Relaxed structures from a DFT study of Hf on Mg's site in MgF2 (P42/mnm)

They can include metastable forms and reference structures, such as a clean host or a free molecule. Learned potentials proposed many of the starting structures, and made any amorphous part.

A periodic cell (F52HfMg25, charge -2), relaxed in DD-RSH-CAM:
78
Lattice="9.2388 0 -3.0447 0 4.6194 -9.1341 4.6194 9.2388 0" pbc="T T T"
Mg 7.023 6.984 -10.721
F 10.103 8.416 -10.652
F 8.428 10.279 -10.59
Mg 11.6 11.562 -10.65
F 10.186 12.939 -10.649
F 8.186 5.372 -10.329
F 6.068 10.579 -9.159
Mg 9.313 4.571 -9.063
Mg 4.632 4.666 -9.146
Hf 0.267 4.984 -9.142
F 6.031 6.07 -9.13
F 3.215 7.832 -9.113
F 7.867 7.868 -9.143
Mg 4.592 9.178 -9.142
Mg 9.297 9.26 -9.133
F 10.696 10.647 -9.124
F 12.522 12.369 -9.073
F 7.827 12.457 -9.135
F 10.667 5.955 -8.873
Mg 2.195 6.731 -7.676
F 12.962 10.075 -7.684
F 5.576 3.695 -7.646
F 3.873 5.531 -7.56
F 8.354 5.503 -7.559
Mg 6.962 6.911 -7.644
F 5.558 8.32 -7.62
F 10.202 8.357 -7.603
F 3.747 10.136 -7.629
F 8.379 10.138 -7.622
Mg 6.952 11.493 -7.639
Mg 11.595 11.522 -7.589
F 5.487 12.781 -7.58
F 3.235 3.197 -6.14
F 7.867 3.236 -6.074
Mg 4.679 4.593 -6.105
Mg 9.299 4.649 -6.077
F 6.103 5.996 -6.094
F 10.705 6.039 -6.07
F 3.212 7.792 -6.121
F 7.867 7.853 -6.128
Mg 4.617 9.196 -6.139
Mg 9.303 9.24 -6.105
F 6.081 10.587 -6.128
F 10.634 10.682 -6.12
F 12.811 9.981 -4.935
F 5.54 8.263 -4.663
Mg 2.39 2.307 -4.611
F 5.494 3.637 -4.635
F 10.11 3.802 -4.561
F 3.796 5.482 -4.563
F 8.415 5.645 -4.621
Mg 2.398 6.918 -4.556
Mg 6.971 6.93 -4.595
Mg 11.623 6.921 -4.561
F 10.198 8.329 -4.588
F 8.417 10.13 -4.609
Mg 7.04 2.339 -4.526
F 0.94 3.673 -4.526
F 6.078 10.537 -3.334
F 6.045 1.437 -3.074
F 8.429 2.05 -3.071
F 3.225 3.178 -3.058
F 6.021 6.072 -3.082
F 3.302 7.748 -3.086
F 7.86 7.848 -3.071
Mg 4.71 9.18 -3.143
Mg 9.311 9.234 -3.067
F 7.382 3.915 -3.003
Mg 4.696 4.547 -3.047
Mg 9.202 4.666 -3.038
F 10.67 6.046 -3.041
F 12.461 7.812 -3.044
F 3.866 0.906 -1.596
F 5.502 8.185 -1.569
Mg 2.204 2.113 -1.481
F 5.467 3.646 -1.472
F 3.762 5.505 -1.538
Mg 6.958 6.904 -1.546

A periodic cell (F52HfMg25, net moment 2 μB), relaxed in HSE06:
78
Lattice="9.2388 0 -3.0447 0 4.6194 -9.1341 4.6194 9.2388 0" pbc="T T T"
F 10.148 12.935 -10.651
Mg 6.904 6.933 -10.639
F 10.158 8.327 -10.634
F 8.345 10.132 -10.646
Mg 11.496 11.473 -10.585
F 8.281 5.51 -10.454
F 1.409 6.218 -9.236
F 6.028 10.648 -9.161
Hf 0.02 4.613 -9.118
Mg 4.617 4.617 -9.133
F 5.995 6.029 -9.117
F 10.651 5.999 -9.127
F 7.828 7.836 -9.128
F 3.257 7.857 -9.146
Mg 9.225 9.212 -9.116
Mg 4.63 9.257 -9.144
F 10.607 10.61 -9.083
F 7.845 12.444 -9.131
F 12.383 12.461 -9.086
Mg 9.234 4.583 -9.014
F 12.954 10.165 -7.682
F 5.504 3.705 -7.609
F 3.695 5.53 -7.622
F 8.341 5.548 -7.562
Mg 2.33 6.946 -7.613
Mg 6.931 6.93 -7.605
F 5.546 8.333 -7.637
F 10.151 8.313 -7.605
F 3.691 10.103 -7.599
F 8.332 10.132 -7.603
Mg 6.928 11.526 -7.607
Mg 11.528 11.55 -7.583
F 5.385 12.718 -7.356
F 3.227 3.225 -6.105
F 7.796 3.291 -6.108
Mg 4.621 4.627 -6.096
Mg 9.239 4.631 -6.056
F 6.022 6.023 -6.093
F 10.646 6.026 -6.091
F 3.231 7.83 -6.089
F 7.858 7.832 -6.086
Mg 4.64 9.224 -6.124
Mg 9.257 9.229 -6.083
F 6.085 10.562 -6.071
F 10.653 10.63 -6.072
F 8.494 1.133 -4.819
Mg 2.35 2.306 -4.597
Mg 6.951 2.331 -4.572
F 5.548 3.725 -4.576
F 10.187 3.752 -4.581
F 3.729 5.544 -4.574
Mg 2.32 6.928 -4.567
Mg 6.948 6.926 -4.573
Mg 11.545 6.907 -4.567
F 5.537 8.306 -4.618
F 10.184 8.327 -4.556
F 8.376 10.151 -4.57
F 0.923 3.689 -4.498
F 8.333 5.521 -4.543
Mg 4.646 9.272 -3.168
F 1.493 1.396 -3.093
F 3.273 3.245 -3.097
Mg 4.653 4.643 -3.063
F 6.051 6.019 -3.051
F 7.883 7.826 -3.062
F 3.226 7.858 -3.051
F 6.036 1.408 -3.048
F 7.851 3.206 -3.019
Mg 9.248 4.598 -3.035
F 10.62 5.998 -3.033
Mg 9.26 9.239 -3.045
F 12.466 7.64 -2.946
F 5.595 8.347 -1.725
Mg 2.383 2.384 -1.594
F 3.731 0.923 -1.527
F 5.532 3.724 -1.533
F 3.72 5.529 -1.544
Mg 6.974 6.923 -1.539

A periodic cell (F52HfMg25, charge -1, net moment 1 μB), relaxed in HSE06:
78
Lattice="9.2388 0 -3.0447 0 4.6194 -9.1341 4.6194 9.2388 0" pbc="T T T"
Mg 6.997 7.031 -10.708
F 10.128 8.337 -10.653
Mg 11.581 11.542 -10.653
F 10.192 12.938 -10.655
F 8.467 10.272 -10.589
F 8.238 5.396 -10.397
Mg 4.633 4.654 -9.151
F 6.048 6.044 -9.152
F 6.061 10.592 -9.16
F 3.197 7.84 -9.118
F 7.877 7.869 -9.141
Mg 4.591 9.201 -9.141
Mg 9.311 9.237 -9.127
F 10.701 10.624 -9.118
F 12.527 12.377 -9.092
F 7.844 12.462 -9.132
Mg 9.288 4.545 -9.041
F 10.66 5.946 -9.037
Mg 2.228 6.784 -7.702
F 12.96 10.087 -7.667
F 5.571 3.694 -7.646
F 3.808 5.533 -7.585
F 8.358 5.503 -7.572
Mg 6.959 6.911 -7.64
F 5.564 8.321 -7.631
F 10.213 8.324 -7.604
F 8.388 10.135 -7.613
F 3.743 10.152 -7.633
Mg 6.971 11.49 -7.632
Mg 11.587 11.522 -7.587
F 5.528 12.869 -7.607
F 3.219 3.203 -6.125
F 7.88 3.231 -6.071
Mg 4.652 4.592 -6.112
Mg 9.303 4.629 -6.067
F 6.085 5.977 -6.099
F 10.691 6.018 -6.105
F 3.212 7.798 -6.147
F 7.878 7.845 -6.126
Mg 4.613 9.202 -6.148
Mg 9.303 9.227 -6.095
F 6.049 10.61 -6.11
F 10.65 10.669 -6.085
F 12.836 9.954 -4.87
F 5.563 8.279 -4.675
Mg 2.377 2.286 -4.571
F 5.47 3.627 -4.63
F 10.151 3.738 -4.561
F 3.757 5.479 -4.578
F 8.43 5.625 -4.608
Mg 2.372 6.895 -4.598
Mg 6.974 6.917 -4.598
Mg 11.607 6.907 -4.581
F 10.212 8.318 -4.578
F 8.392 10.128 -4.591
Mg 7.013 2.373 -4.525
F 0.947 3.657 -4.52
Mg 4.69 9.149 -3.169
F 6.06 10.549 -3.172
F 6.084 1.417 -3.057
F 8.542 2.155 -3.113
F 5.978 6.107 -3.069
F 3.309 7.738 -3.104
F 7.865 7.848 -3.068
Mg 9.306 9.237 -3.06
F 3.217 3.186 -3.028
F 7.327 3.943 -2.974
Mg 4.676 4.56 -3.044
Mg 9.207 4.628 -3.035
F 10.667 6.016 -3.05
F 12.504 7.806 -3.048
F 3.805 0.906 -1.582
Mg 2.25 2.182 -1.461
F 5.432 3.627 -1.461
F 3.751 5.519 -1.539
Mg 6.983 6.896 -1.541
F 5.549 8.262 -1.545
Hf 0.202 0.359 -0.019

A periodic cell (F52HfMg25, net moment 2 μB), relaxed in DD-RSH-CAM:
78
Lattice="9.2388 0 -3.0447 0 4.6194 -9.1341 4.6194 9.2388 0" pbc="T T T"
Mg 6.916 6.931 -10.641
F 10.154 8.335 -10.634
F 8.336 10.123 -10.648
Mg 11.501 11.474 -10.603
F 10.141 12.94 -10.648
F 8.311 5.517 -10.451
F 1.456 6.214 -9.206
Mg 4.618 4.621 -9.135
F 6.008 6.036 -9.121
F 10.667 6.017 -9.133
F 7.82 7.837 -9.124
F 3.266 7.872 -9.141
Mg 9.225 9.218 -9.117
Mg 4.64 9.26 -9.145
F 10.611 10.618 -9.1
F 6.029 10.661 -9.148
F 7.835 12.45 -9.132
F 12.389 12.445 -9.095
Hf 4.639 13.846 -9.128
Mg 9.237 4.591 -9.008
F 12.959 10.154 -7.685
F 5.501 3.721 -7.612
F 3.701 5.53 -7.623
F 8.339 5.536 -7.56
Mg 6.931 6.931 -7.605
Mg 2.349 6.97 -7.606
F 5.544 8.343 -7.631
F 10.144 8.322 -7.606
F 3.714 10.116 -7.6
F 8.333 10.127 -7.603
Mg 6.932 11.526 -7.594
Mg 11.528 11.55 -7.594
F 5.442 12.775 -7.332
F 3.235 3.208 -6.091
F 7.796 3.268 -6.108
Mg 4.621 4.626 -6.096
Mg 9.234 4.624 -6.056
F 6.025 6.031 -6.095
F 10.645 6.024 -6.093
F 3.232 7.833 -6.088
F 7.849 7.826 -6.085
Mg 4.646 9.232 -6.121
Mg 9.253 9.23 -6.083
F 6.089 10.579 -6.064
F 10.639 10.648 -6.09
F 8.43 1.068 -4.835
Mg 2.347 2.306 -4.582
Mg 6.945 2.326 -4.584
F 5.543 3.725 -4.575
F 10.173 3.75 -4.577
F 3.734 5.532 -4.574
Mg 2.318 6.926 -4.568
Mg 6.946 6.925 -4.574
Mg 11.53 6.889 -4.573
F 5.537 8.319 -4.619
F 10.171 8.325 -4.56
F 8.378 10.139 -4.562
F 0.918 3.704 -4.495
F 8.333 5.513 -4.549
Mg 4.635 9.266 -3.172
F 1.478 1.417 -3.079
F 3.267 3.238 -3.079
Mg 4.654 4.64 -3.062
F 6.058 6.02 -3.055
F 3.212 7.833 -3.053
F 7.873 7.816 -3.059
F 6.055 1.399 -3.047
F 7.857 3.188 -3.032
Mg 9.241 4.596 -3.034
F 10.616 5.986 -3.035
F 12.421 7.653 -2.97
Mg 9.262 9.232 -3.044
F 5.573 8.341 -1.738
Mg 2.382 2.385 -1.576
F 3.738 0.914 -1.532
F 5.544 3.731 -1.534
F 3.729 5.524 -1.543
Mg 6.967 6.925 -1.537

A periodic cell (F52HfMg25, charge -1, net moment 1 μB), relaxed in DD-RSH-CAM:
78
Lattice="9.2388 0 -3.0447 0 4.6194 -9.1341 4.6194 9.2388 0" pbc="T T T"
Mg 6.955 7.026 -10.685
Mg 11.566 11.532 -10.66
F 10.184 12.936 -10.656
F 10.12 8.347 -10.636
F 8.422 10.216 -10.605
F 8.278 5.451 -10.406
F 6.054 10.623 -9.15
Mg 4.639 4.646 -9.147
F 6.053 6.046 -9.138
F 3.212 7.855 -9.109
F 7.852 7.869 -9.135
Mg 4.59 9.223 -9.134
Mg 9.294 9.244 -9.127
F 10.687 10.637 -9.121
F 7.849 12.444 -9.136
F 12.501 12.394 -9.1
Mg 9.274 4.564 -9.043
F 10.67 5.955 -9.031
Mg 2.263 6.805 -7.683
F 12.974 10.09 -7.682
F 5.564 3.696 -7.639
F 3.826 5.521 -7.579
F 8.361 5.503 -7.568
Mg 6.956 6.917 -7.629
F 5.558 8.332 -7.626
F 10.192 8.332 -7.609
F 3.744 10.149 -7.621
F 8.381 10.132 -7.61
Mg 6.968 11.502 -7.626
Mg 11.584 11.524 -7.592
F 5.524 12.894 -7.603
F 3.216 3.196 -6.12
F 7.871 3.225 -6.071
Mg 4.654 4.595 -6.106
Mg 9.297 4.628 -6.07
F 6.088 5.995 -6.096
F 10.682 6.025 -6.101
F 3.219 7.792 -6.131
F 7.878 7.832 -6.115
Mg 4.624 9.202 -6.145
Mg 9.303 9.232 -6.097
F 6.061 10.616 -6.112
F 10.662 10.665 -6.095
F 12.868 9.962 -4.885
F 5.562 8.282 -4.666
Mg 2.37 2.286 -4.574
F 5.468 3.641 -4.638
F 10.162 3.753 -4.581
F 3.767 5.482 -4.57
F 8.397 5.565 -4.594
Mg 2.364 6.894 -4.59
Mg 6.981 6.911 -4.592
Mg 11.592 6.897 -4.575
F 10.198 8.32 -4.582
F 8.406 10.126 -4.59
Mg 7.014 2.378 -4.519
F 0.936 3.672 -4.532
F 8.611 2.179 -3.167
Mg 4.681 9.151 -3.18
F 6.066 10.559 -3.183
F 6.122 1.405 -3.055
F 6.013 6.086 -3.067
F 3.283 7.744 -3.105
F 7.871 7.834 -3.068
Mg 9.315 9.227 -3.064
F 3.229 3.177 -3.04
F 7.289 3.85 -2.967
Mg 4.689 4.565 -3.045
Mg 9.183 4.56 -3.036
F 10.662 6.01 -3.048
F 12.47 7.796 -3.05
F 3.847 0.907 -1.59
F 5.549 8.268 -1.564
Mg 2.291 2.2 -1.477
F 3.754 5.522 -1.542
Mg 6.984 6.897 -1.543
F 5.417 3.647 -1.445
Hf 0.194 0.351 -0.031
